Relaxed structures: Sr4Au4As3P

Biaxial strain was applied to Sr4Au4As3P in the (001) plane. Positive strain is tensile. Indices refer to the conventional cell of the ordered crystal (Imm2). The atoms and the rest of the lattice relaxed, so that the only stress is the imposed one.

Sr4Au4As3P (Imm2), relaxed in HSE06:
{"group": "Imm2", "cell": {"a": 6.161, "b": 13.033, "c": 7.833}, "sites": [["As", "2a", 0, 0, 0.7397], ["As", "4d", 0, 0.2524, 0.2614], ["Au", "4d", 0, 0.1267, 0.5013], ["Au", "4d", 0, 0.3788, 0.5027], ["P", "2b", 0, 0.5, 0.7325], ["Sr", "2a", 0, 0, 0.1542], ["Sr", "2b", 0, 0.5, 0.1436], ["Sr", "4d", 0, 0.2518, 0.8496]]}

Sr4Au4As3P (Imm2), relaxed in r2SCAN:
{"group": "Imm2", "cell": {"a": 6.151, "b": 13.016, "c": 7.808}, "sites": [["As", "2b", 0, 0.5, 0.2592], ["As", "4d", 0, 0.2476, 0.7396], ["Au", "4d", 0, 0.1212, 0.4972], ["Au", "4d", 0, 0.3734, 0.4988], ["P", "2a", 0, 0, 0.2668], ["Sr", "2a", 0, 0, 0.8554], ["Sr", "2b", 0, 0.5, 0.8451], ["Sr", "4d", 0, 0.2483, 0.1512]]}

Sr4Au4As3P (Imm2), -0.5% biaxial strain in the (001) plane, relaxed in HSE06:
{"group": "Imm2", "cell": {"a": 6.13, "b": 12.969, "c": 7.855}, "sites": [["As", "2a", 0, 0, 0.7402], ["As", "4d", 0, 0.2522, 0.2609], ["Au", "4d", 0, 0.1267, 0.5014], ["Au", "4d", 0, 0.3786, 0.5026], ["P", "2b", 0, 0.5, 0.7326], ["Sr", "2a", 0, 0, 0.154], ["Sr", "2b", 0, 0.5, 0.1436], ["Sr", "4d", 0, 0.2519, 0.8499]]}

Sr4Au4As3P (Imm2), -0.5% biaxial strain in the (001) plane, relaxed in PBEsol:
{"group": "Imm2", "cell": {"a": 6.02, "b": 12.622, "c": 7.804}, "sites": [["As", "2b", 0, 0.5, 0.2545], ["As", "4d", 0, 0.2481, 0.7444], ["Au", "4d", 0, 0.1218, 0.4978], ["Au", "4d", 0, 0.3728, 0.4976], ["P", "2a", 0, 0, 0.264], ["Sr", "2a", 0, 0, 0.8571], ["Sr", "2b", 0, 0.5, 0.8455], ["Sr", "4d", 0, 0.2476, 0.1496]]}

Sr4Au4As3P (Imm2), -0.5% biaxial strain in the (001) plane, relaxed in r2SCAN:
{"group": "Imm2", "cell": {"a": 6.12, "b": 12.954, "c": 7.83}, "sites": [["As", "2b", 0, 0.5, 0.2587], ["As", "4d", 0, 0.2478, 0.7401], ["Au", "4d", 0, 0.1214, 0.4972], ["Au", "4d", 0, 0.3734, 0.4986], ["P", "2a", 0, 0, 0.2667], ["Sr", "2a", 0, 0, 0.8555], ["Sr", "2b", 0, 0.5, 0.8452], ["Sr", "4d", 0, 0.2482, 0.1509]]}

Sr4Au4As3P (Imm2), -1% biaxial strain in the (001) plane, relaxed in HSE06:
{"group": "Imm2", "cell": {"a": 6.099, "b": 12.904, "c": 7.879}, "sites": [["As", "2b", 0, 0.5, 0.2593], ["As", "4d", 0, 0.2479, 0.7396], ["Au", "4d", 0, 0.1216, 0.4975], ["Au", "4d", 0, 0.3733, 0.4984], ["P", "2a", 0, 0, 0.2674], ["Sr", "2a", 0, 0, 0.8564], ["Sr", "2b", 0, 0.5, 0.846], ["Sr", "4d", 0, 0.248, 0.1499]]}

Sr4Au4As3P (Imm2), -1% biaxial strain in the (001) plane, relaxed in PBEsol:
{"group": "Imm2", "cell": {"a": 5.989, "b": 12.558, "c": 7.826}, "sites": [["As", "2a", 0, 0, 0.746], ["As", "4d", 0, 0.2518, 0.2551], ["Au", "4d", 0, 0.1272, 0.5026], ["Au", "4d", 0, 0.378, 0.5021], ["P", "2b", 0, 0.5, 0.7361], ["Sr", "2a", 0, 0, 0.1543], ["Sr", "2b", 0, 0.5, 0.1427], ["Sr", "4d", 0, 0.2525, 0.8507]]}

Sr4Au4As3P (Imm2), -1% biaxial strain in the (001) plane, relaxed in r2SCAN:
{"group": "Imm2", "cell": {"a": 6.09, "b": 12.889, "c": 7.853}, "sites": [["As", "2b", 0, 0.5, 0.2582], ["As", "4d", 0, 0.2479, 0.7406], ["Au", "4d", 0, 0.1216, 0.4973], ["Au", "4d", 0, 0.3734, 0.4985], ["P", "2a", 0, 0, 0.2667], ["Sr", "2a", 0, 0, 0.8556], ["Sr", "2b", 0, 0.5, 0.8454], ["Sr", "4d", 0, 0.2482, 0.1506]]}

Sr4Au4As3P (Imm2), -1.5% biaxial strain in the (001) plane, relaxed in HSE06:
{"group": "Imm2", "cell": {"a": 6.068, "b": 12.839, "c": 7.902}, "sites": [["As", "2b", 0, 0.5, 0.2588], ["As", "4d", 0, 0.2481, 0.7401], ["Au", "4d", 0, 0.1217, 0.4976], ["Au", "4d", 0, 0.3733, 0.4983], ["P", "2a", 0, 0, 0.2673], ["Sr", "2a", 0, 0, 0.8564], ["Sr", "2b", 0, 0.5, 0.8462], ["Sr", "4d", 0, 0.248, 0.1496]]}

Sr4Au4As3P (Imm2), -1.5% biaxial strain in the (001) plane, relaxed in PBEsol:
{"group": "Imm2", "cell": {"a": 5.959, "b": 12.495, "c": 7.848}, "sites": [["As", "2b", 0, 0.5, 0.2535], ["As", "4d", 0, 0.2484, 0.7454], ["Au", "4d", 0, 0.1222, 0.4979], ["Au", "4d", 0, 0.3728, 0.4973], ["P", "2a", 0, 0, 0.2638], ["Sr", "2a", 0, 0, 0.8575], ["Sr", "2b", 0, 0.5, 0.846], ["Sr", "4d", 0, 0.2474, 0.1489]]}

Sr4Au4As3P (Imm2), -1.5% biaxial strain in the (001) plane, relaxed in r2SCAN:
{"group": "Imm2", "cell": {"a": 6.059, "b": 12.824, "c": 7.877}, "sites": [["As", "2a", 0, 0, 0.7422], ["As", "4d", 0, 0.2519, 0.2589], ["Au", "4d", 0, 0.1266, 0.5016], ["Au", "4d", 0, 0.3782, 0.5026], ["P", "2b", 0, 0.5, 0.7334], ["Sr", "2a", 0, 0, 0.1544], ["Sr", "2b", 0, 0.5, 0.1442], ["Sr", "4d", 0, 0.2519, 0.8497]]}

Sr4Au4As3P (Imm2), -1.5% biaxial strain in the (001) plane, other dimensions held, relaxed in HSE06:
{"group": "Imm2", "cell": {"a": 6.068, "b": 12.839, "c": 7.832}, "sites": [["As", "2b", 0, 0.5, 0.2574], ["As", "4d", 0, 0.248, 0.7414], ["Au", "4d", 0, 0.1216, 0.4976], ["Au", "4d", 0, 0.3732, 0.4983], ["P", "2a", 0, 0, 0.2655], ["Sr", "2a", 0, 0, 0.8573], ["Sr", "2b", 0, 0.5, 0.8466], ["Sr", "4d", 0, 0.248, 0.1493]]}

Sr4Au4As3P (Imm2), -1.5% biaxial strain in the (001) plane, other dimensions held, relaxed in PBEsol:
{"group": "Imm2", "cell": {"a": 5.959, "b": 12.495, "c": 7.783}, "sites": [["As", "2b", 0, 0.5, 0.2521], ["As", "4d", 0, 0.2483, 0.7466], ["Au", "4d", 0, 0.122, 0.498], ["Au", "4d", 0, 0.3728, 0.4973], ["P", "2a", 0, 0, 0.2622], ["Sr", "2a", 0, 0, 0.8581], ["Sr", "2b", 0, 0.5, 0.8463], ["Sr", "4d", 0, 0.2474, 0.1488]]}

Sr4Au4As3P (Imm2), -1.5% biaxial strain in the (001) plane, other dimensions held, relaxed in r2SCAN:
{"group": "Imm2", "cell": {"a": 6.059, "b": 12.824, "c": 7.806}, "sites": [["As", "2a", 0, 0, 0.7436], ["As", "4d", 0, 0.252, 0.2576], ["Au", "4d", 0, 0.1267, 0.5016], ["Au", "4d", 0, 0.3784, 0.5026], ["P", "2b", 0, 0.5, 0.7351], ["Sr", "2a", 0, 0, 0.1541], ["Sr", "2b", 0, 0.5, 0.1435], ["Sr", "4d", 0, 0.2519, 0.85]]}
